Relaxed structures: Sn

A uniaxial stress strained pure Sn along [110]. Positive strain is tensile. The atoms and the rest of the lattice relaxed, so that the only stress is the imposed one.

Sn (Fd-3m), -0.8% uniaxial strain along [110], relaxed in r2SCAN (VASP):
{"group": "Imma", "cell": {"a": 4.607, "b": 4.646, "c": 6.591}, "sites": [["Sn", "4e", 0, 0.25, 0.3757]]}

Sn (Fd-3m), -0.8% uniaxial strain along [110], relaxed in PBEsol (Quantum ESPRESSO):
{"group": "Imma", "cell": {"a": 4.581, "b": 4.624, "c": 6.555}, "sites": [["Sn", "4e", 0, 0.25, 0.3759]]}

Sn (Fd-3m), -0.8% uniaxial strain along [110], relaxed in AM05 (VASP):
{"group": "Imma", "cell": {"a": 4.599, "b": 4.641, "c": 6.579}, "sites": [["Sn", "4e", 0, 0.25, 0.3759]]}

Sn (Fd-3m), -1.6% uniaxial strain along [110], relaxed in r2SCAN (VASP):
{"group": "Imma", "cell": {"a": 4.57, "b": 4.649, "c": 6.614}, "sites": [["Sn", "4e", 0, 0.25, 0.3764]]}

Sn (Fd-3m), -1.6% uniaxial strain along [110], relaxed in PBEsol (Quantum ESPRESSO):
{"group": "Imma", "cell": {"a": 4.544, "b": 4.625, "c": 6.572}, "sites": [["Sn", "4e", 0, 0.25, 0.3767]]}

Sn (Fd-3m), -1.6% uniaxial strain along [110], relaxed in AM05 (VASP):
{"group": "Imma", "cell": {"a": 4.562, "b": 4.646, "c": 6.603}, "sites": [["Sn", "4e", 0, 0.25, 0.3767]]}

Sn (Fd-3m), -2.4% uniaxial strain along [110], relaxed in r2SCAN (VASP):
{"group": "Imma", "cell": {"a": 4.533, "b": 4.653, "c": 6.638}, "sites": [["Sn", "4e", 0, 0.25, 0.3772]]}

Sn (Fd-3m), -2.4% uniaxial strain along [110], relaxed in PBEsol (Quantum ESPRESSO):
{"group": "Imma", "cell": {"a": 4.507, "b": 4.626, "c": 6.593}, "sites": [["Sn", "4e", 0, 0.25, 0.3775]]}

Sn (Fd-3m), -2.4% uniaxial strain along [110], relaxed in AM05 (VASP):
{"group": "Imma", "cell": {"a": 4.525, "b": 4.65, "c": 6.626}, "sites": [["Sn", "4e", 0, 0.25, 0.3775]]}

Sn (Fd-3m), -2.4% uniaxial strain along [110], other dimensions held, relaxed in r2SCAN (VASP):
{"group": "Imma", "cell": {"a": 4.533, "b": 4.644, "c": 6.568}, "sites": [["Sn", "4e", 0, 0.25, 0.377]]}

Sn (Fd-3m), -2.4% uniaxial strain along [110], other dimensions held, relaxed in PBEsol (Quantum ESPRESSO):
{"group": "Imma", "cell": {"a": 4.507, "b": 4.618, "c": 6.531}, "sites": [["Sn", "4e", 0, 0.25, 0.3774]]}

Sn (Fd-3m), -2.4% uniaxial strain along [110], other dimensions held, relaxed in AM05 (VASP):
{"group": "Imma", "cell": {"a": 4.525, "b": 4.636, "c": 6.556}, "sites": [["Sn", "4e", 0, 0.25, 0.3773]]}
